Relaxed structures: Ga2AlN3

In Ga2AlN3, a fraction x of the N atoms was replaced by P. Every composition used one cell of 12 atoms with 6 of these sites, and the atoms and the lattice relaxed.

Ga2AlN3 (I-4m2), relaxed in AM05 (SIESTA):
{"group": "I-4m2", "cell": {"a": 3.164, "c": 13.378}, "sites": [["Al", "2a", 0, 0, 0], ["Ga", "4e", 0, 0, 0.3352], ["N", "2d", 0, 0.5, 0.75], ["N", "4f", 0, 0.5, 0.079]]}

Ga4Al2PN5 (C2), relaxed in PBEsol (our DFT code):
{"group": "C2", "cell": {"a": 4.654, "b": 13.752, "c": 4.644, "beta": 90.4}, "sites": [["Al", "4c", 0.2241, 0.2389, 0.2783], ["Ga", "4c", 0.2273, 0.4253, 0.7244], ["Ga", "4c", 0.2496, 0.5848, 0.2385], ["N", "2a", 0, 0.1664, 0], ["N", "2a", 0, 0.5043, 0], ["N", "2b", 0, 0.0079, 0.5], ["N", "2b", 0, 0.3285, 0.5], ["N", "2b", 0, 0.6632, 0.5], ["P", "2a", 0, 0.8318, 0]]}

Ga4Al2P3N3 (C222), relaxed in PBEsol (our DFT code):
{"group": "C222", "cell": {"a": 4.98, "b": 14.585, "c": 4.966}, "sites": [["Al", "4k", 0.25, 0.25, 0.6723], ["Ga", "8l", 0.2018, 0.0849, 0.2369], ["N", "2a", 0, 0, 0], ["N", "4h", 0, 0.1668, 0.5], ["P", "2c", 0, 0.5, 0.5], ["P", "4g", 0, 0.3258, 0]]}

Ga4Al2P3N3 (C222), relaxed in AM05 (SIESTA):
{"group": "C222", "cell": {"a": 5.001, "b": 14.657, "c": 4.989}, "sites": [["Al", "4k", 0.25, 0.25, 0.6733], ["Ga", "8l", 0.2023, 0.0849, 0.2369], ["N", "2a", 0, 0, 0], ["N", "4h", 0, 0.1669, 0.5], ["P", "2c", 0, 0.5, 0.5], ["P", "4g", 0, 0.3256, 0]]}

Ga4Al2P5N (C2), relaxed in PBEsol (our DFT code):
{"group": "C2", "cell": {"a": 5.294, "b": 15.681, "c": 5.29, "beta": 90.01}, "sites": [["Al", "4c", 0.218, 0.7384, 0.7136], ["Ga", "4c", 0.2277, 0.5934, 0.2774], ["Ga", "4c", 0.2492, 0.4161, 0.766], ["N", "2b", 0, 0.6691, 0.5], ["P", "2a", 0, 0.1698, 0], ["P", "2a", 0, 0.508, 0], ["P", "2a", 0, 0.8248, 0], ["P", "2b", 0, 0.0021, 0.5], ["P", "2b", 0, 0.3303, 0.5]]}

Ga2AlP3 (I-4m2), relaxed in AM05 (SIESTA):
{"group": "I-4m2", "cell": {"a": 3.879, "c": 16.453}, "sites": [["Al", "2a", 0, 0, 0], ["Ga", "4e", 0, 0, 0.3332], ["P", "2d", 0, 0.5, 0.75], ["P", "4f", 0, 0.5, 0.0833]]}
